Relaxed structures: YTiAu6

In YTiAu6, every Au atom was replaced by Cu or Pd. Each began in the structure of YTiAu6, and the atoms and the lattice relaxed within its symmetry.

YTiAu6 (Pmm2), relaxed in PBEsol:
{"group": "Pmm2", "cell": {"a": 4.779, "b": 6.048, "c": 4.926}, "sites": [["Au", "1b", 0, 0.5, 0.3455], ["Au", "1c", 0.5, 0, 0.0105], ["Au", "2g", 0, 0.2354, 0.8297], ["Au", "2h", 0.5, 0.2327, 0.4968], ["Ti", "1a", 0, 0, 0.3198], ["Y", "1d", 0.5, 0.5, 0.9989]]}

YTiCu6 (Pmm2), relaxed in PBEsol:
{"group": "Pmm2", "cell": {"a": 4.277, "b": 5.772, "c": 4.549}, "sites": [["Cu", "1b", 0, 0.5, 0.9866], ["Cu", "1c", 0.5, 0, 0.4167], ["Cu", "2g", 0, 0.2846, 0.4938], ["Cu", "2h", 0.5, 0.2887, 0.8131], ["Ti", "1d", 0.5, 0.5, 0.314], ["Y", "1a", 0, 0, 0.9966]]}

YTiPd6 (Pmm2), relaxed in PBEsol:
{"group": "Pmm2", "cell": {"a": 4.469, "b": 5.693, "c": 4.947}, "sites": [["Pd", "1a", 0, 0, 0.3584], ["Pd", "1d", 0.5, 0.5, 0.9995], ["Pd", "2g", 0, 0.2638, 0.8284], ["Pd", "2h", 0.5, 0.2596, 0.4933], ["Ti", "1b", 0, 0.5, 0.3274], ["Y", "1c", 0.5, 0, 0.9992]]}

YTiPd6 (Pmm2), held on the lattice of YTiAu6, relaxed in r2SCAN:
{"group": "Pmm2", "cell": {"a": 4.818, "b": 6.147, "c": 4.954}, "sites": [["Pd", "1b", 0, 0.5, 0.9949], ["Pd", "1c", 0.5, 0, 0.3699], ["Pd", "2g", 0, 0.2677, 0.4876], ["Pd", "2h", 0.5, 0.2751, 0.8324], ["Ti", "1d", 0.5, 0.5, 0.3296], ["Y", "1a", 0, 0, 0.9931]]}

YTiPd6 (Pmm2), held on the lattice of YTiAu6, relaxed in PBEsol:
{"group": "Pmm2", "cell": {"a": 4.779, "b": 6.048, "c": 4.927}, "sites": [["Pd", "1b", 0, 0.5, 0.3684], ["Pd", "1c", 0.5, 0, 0.993], ["Pd", "2g", 0, 0.2272, 0.8326], ["Pd", "2h", 0.5, 0.2341, 0.4888], ["Ti", "1a", 0, 0, 0.3303], ["Y", "1d", 0.5, 0.5, 0.9933]]}
